Relaxed structures: InBN2

In InBN2, every In atom was replaced by Al, Sc or Sb. Each began in the structure of InBN2, and the atoms and the lattice relaxed within its symmetry.

ScBN2 (R3m), unstable to distortion according to a learned potential, relaxed in r2SCAN:
{"group": "R3m", "cell": {"a": 3.008, "c": 15.314}, "sites": [["B", "3a", 0, 0, 0.4935], ["N", "3a", 0, 0, 0.3955], ["N", "3a", 0, 0, 0.8618], ["Sc", "3a", 0, 0, 0.9992]]}

SbBN2 (R3m), unstable to distortion according to a learned potential, relaxed in r2SCAN:
{"group": "R3m", "cell": {"a": 2.89, "c": 17.659}, "sites": [["B", "3a", 0, 0, 0.4941], ["N", "3a", 0, 0, 0.407], ["N", "3a", 0, 0, 0.8499], ["Sb", "3a", 0, 0, 0.999]]}

ScBN2 (R3m), held on the lattice of InBN2, relaxed in r2SCAN:
{"group": "R3m", "cell": {"a": 3.072, "c": 15.496}, "sites": [["B", "3a", 0, 0, 0.5075], ["N", "3a", 0, 0, 0.1377], ["N", "3a", 0, 0, 0.6048], ["Sc", "3a", 0, 0, 0.9999]]}
